Relaxed structures: Pt3In

In Pt3In, one Pt atom in 24 was replaced by Al, Ag or Ir. All runs used one cell of 32 atoms, in which the atoms and the lattice relaxed.

Pt3In (Pm-3m), relaxed in HSE12s:
{"group": "Pm-3m", "cell": {"a": 3.998}, "sites": [["In", "1a", 0, 0, 0], ["Pt", "3c", 0, 0.5, 0.5]]}

Al substituting for Pt in Pt3In (Pm-3m), 1 in 24, relaxed in r2SCAN:
{"group": "P4/mmm", "cell": {"a": 8.067, "c": 7.95}, "sites": [["Al", "1a", 0, 0, 0], ["In", "4j", 0.2599, 0.2599, 0], ["In", "4k", 0.2455, 0.2455, 0.5], ["Pt", "1b", 0, 0, 0.5], ["Pt", "1c", 0.5, 0.5, 0], ["Pt", "1d", 0.5, 0.5, 0.5], ["Pt", "2e", 0, 0.5, 0.5], ["Pt", "2f", 0, 0.5, 0], ["Pt", "8s", 0, 0.2442, 0.2359], ["Pt", "8t", 0.2478, 0.5, 0.2555]]}

Al substituting for Pt in Pt3In (Pm-3m), 1 in 24, relaxed in PBEsol:
{"group": "P4/mmm", "cell": {"a": 8.022, "c": 7.913}, "sites": [["Al", "1a", 0, 0, 0], ["In", "4j", 0.2591, 0.2591, 0], ["In", "4k", 0.2459, 0.2459, 0.5], ["Pt", "1b", 0, 0, 0.5], ["Pt", "1c", 0.5, 0.5, 0], ["Pt", "1d", 0.5, 0.5, 0.5], ["Pt", "2e", 0, 0.5, 0.5], ["Pt", "2f", 0, 0.5, 0], ["Pt", "8s", 0, 0.2449, 0.2376], ["Pt", "8t", 0.2481, 0.5, 0.2548]]}

Al substituting for Pt in Pt3In (Pm-3m), 1 in 24, relaxed in HSE06:
{"group": "P4/mmm", "cell": {"a": 8.047, "c": 7.943}, "sites": [["Al", "1a", 0, 0, 0], ["In", "4j", 0.2606, 0.2606, 0], ["In", "4k", 0.2454, 0.2454, 0.5], ["Pt", "1b", 0, 0, 0.5], ["Pt", "1c", 0.5, 0.5, 0], ["Pt", "1d", 0.5, 0.5, 0.5], ["Pt", "2e", 0, 0.5, 0.5], ["Pt", "2f", 0, 0.5, 0], ["Pt", "8s", 0, 0.2439, 0.2355], ["Pt", "8t", 0.2474, 0.5, 0.2557]]}

Ag substituting for Pt in Pt3In (Pm-3m), 1 in 24, relaxed in r2SCAN:
{"group": "P4/mmm", "cell": {"a": 8.042, "c": 8.035}, "sites": [["Ag", "1a", 0, 0, 0], ["In", "4j", 0.2521, 0.2521, 0], ["In", "4k", 0.2497, 0.2497, 0.5], ["Pt", "1b", 0, 0, 0.5], ["Pt", "1c", 0.5, 0.5, 0], ["Pt", "1d", 0.5, 0.5, 0.5], ["Pt", "2e", 0, 0.5, 0.5], ["Pt", "2f", 0, 0.5, 0], ["Pt", "8s", 0, 0.2502, 0.2504], ["Pt", "8t", 0.2498, 0.5, 0.2509]]}

Ag substituting for Pt in Pt3In (Pm-3m), 1 in 24, relaxed in PBEsol:
{"group": "P4/mmm", "cell": {"a": 7.998, "c": 7.991}, "sites": [["Ag", "1a", 0, 0, 0], ["In", "4j", 0.2515, 0.2515, 0], ["In", "4k", 0.25, 0.25, 0.5], ["Pt", "1b", 0, 0, 0.5], ["Pt", "1c", 0.5, 0.5, 0], ["Pt", "1d", 0.5, 0.5, 0.5], ["Pt", "2e", 0, 0.5, 0.5], ["Pt", "2f", 0, 0.5, 0], ["Pt", "8s", 0, 0.2503, 0.2508], ["Pt", "8t", 0.2499, 0.5, 0.2505]]}

Ag substituting for Pt in Pt3In (Pm-3m), 1 in 24, relaxed in HSE06:
{"group": "P4/mmm", "cell": {"a": 8.018, "c": 8.035}, "sites": [["Ag", "1a", 0, 0, 0], ["In", "4j", 0.2525, 0.2525, 0], ["In", "4k", 0.2493, 0.2493, 0.5], ["Pt", "1b", 0, 0, 0.5], ["Pt", "1c", 0.5, 0.5, 0], ["Pt", "1d", 0.5, 0.5, 0.5], ["Pt", "2e", 0, 0.5, 0.5], ["Pt", "2f", 0, 0.5, 0], ["Pt", "8s", 0, 0.25, 0.25], ["Pt", "8t", 0.2494, 0.5, 0.2514]]}

Ir substituting for Pt in Pt3In (Pm-3m), 1 in 24, relaxed in r2SCAN:
{"group": "P4/mmm", "cell": {"a": 8.014, "c": 8.043}, "sites": [["In", "4j", 0.2505, 0.2505, 0], ["In", "4k", 0.2489, 0.2489, 0.5], ["Ir", "1a", 0, 0, 0], ["Pt", "1b", 0, 0, 0.5], ["Pt", "1c", 0.5, 0.5, 0], ["Pt", "1d", 0.5, 0.5, 0.5], ["Pt", "2e", 0, 0.5, 0.5], ["Pt", "2f", 0, 0.5, 0], ["Pt", "8s", 0, 0.249, 0.2469], ["Pt", "8t", 0.2495, 0.5, 0.2509]]}

Ir substituting for Pt in Pt3In (Pm-3m), 1 in 24, relaxed in PBEsol:
{"group": "P4/mmm", "cell": {"a": 7.971, "c": 8.002}, "sites": [["In", "4j", 0.2502, 0.2502, 0], ["In", "4k", 0.2491, 0.2491, 0.5], ["Ir", "1a", 0, 0, 0], ["Pt", "1b", 0, 0, 0.5], ["Pt", "1c", 0.5, 0.5, 0], ["Pt", "1d", 0.5, 0.5, 0.5], ["Pt", "2e", 0, 0.5, 0.5], ["Pt", "2f", 0, 0.5, 0], ["Pt", "8s", 0, 0.2491, 0.2474], ["Pt", "8t", 0.2495, 0.5, 0.2507]]}

Ir substituting for Pt in Pt3In (Pm-3m), 1 in 24, relaxed in HSE12s:
{"group": "P4/mmm", "cell": {"a": 7.979, "c": 8.014}, "sites": [["In", "4j", 0.2511, 0.2511, 0], ["In", "4k", 0.2486, 0.2486, 0.5], ["Ir", "1a", 0, 0, 0], ["Pt", "1b", 0, 0, 0.5], ["Pt", "1c", 0.5, 0.5, 0], ["Pt", "1d", 0.5, 0.5, 0.5], ["Pt", "2e", 0, 0.5, 0.5], ["Pt", "2f", 0, 0.5, 0], ["Pt", "8s", 0, 0.2486, 0.2457], ["Pt", "8t", 0.2493, 0.5, 0.2512]]}

Ir substituting for Pt in Pt3In (Pm-3m), 1 in 24, relaxed in HSE06:
{"group": "P4/mmm", "cell": {"a": 7.994, "c": 8.027}, "sites": [["In", "4j", 0.2509, 0.2509, 0], ["In", "4k", 0.2486, 0.2486, 0.5], ["Ir", "1a", 0, 0, 0], ["Pt", "1b", 0, 0, 0.5], ["Pt", "1c", 0.5, 0.5, 0], ["Pt", "1d", 0.5, 0.5, 0.5], ["Pt", "2e", 0, 0.5, 0.5], ["Pt", "2f", 0, 0.5, 0], ["Pt", "8s", 0, 0.2488, 0.2459], ["Pt", "8t", 0.2493, 0.5, 0.2511]]}
